Relaxed structures: CaGe2

Biaxial strain was applied to CaGe2 in the (0001) plane. Positive strain is tensile. The atoms and the rest of the lattice relaxed, so that the only stress is the imposed one.

CaGe2 (P63mc), +1% biaxial strain in the (0001) plane, relaxed in PBEsol (GPAW):
{"group": "P6_3mc", "cell": {"a": 4.033, "c": 9.968}, "sites": [["Ca", "2b", "1/3", "2/3", 0.2915], ["Ge", "2a", 0, 0, 0.4994], ["Ge", "2b", "1/3", "2/3", 0.6061]]}

CaGe2 (P63mc), +2% biaxial strain in the (0001) plane, relaxed in PBEsol (GPAW):
{"group": "P6_3mc", "cell": {"a": 4.073, "c": 9.899}, "sites": [["Ca", "2b", "1/3", "2/3", 0.2909], ["Ge", "2a", 0, 0, 0.4995], ["Ge", "2b", "1/3", "2/3", 0.6067]]}

CaGe2 (P63mc), +3% biaxial strain in the (0001) plane, relaxed in PBEsol (GPAW):
{"group": "P6_3mc", "cell": {"a": 4.113, "c": 9.831}, "sites": [["Ca", "2b", "1/3", "2/3", 0.2902], ["Ge", "2a", 0, 0, 0.4995], ["Ge", "2b", "1/3", "2/3", 0.6073]]}

CaGe2 (P63mc), +3% biaxial strain in the (0001) plane, other dimensions held, relaxed in PBEsol (GPAW):
{"group": "P6_3mc", "cell": {"a": 4.113, "c": 10.042}, "sites": [["Ca", "2b", "1/3", "2/3", 0.2909], ["Ge", "2a", 0, 0, 0.0001], ["Ge", "2b", "1/3", "2/3", 0.606]]}
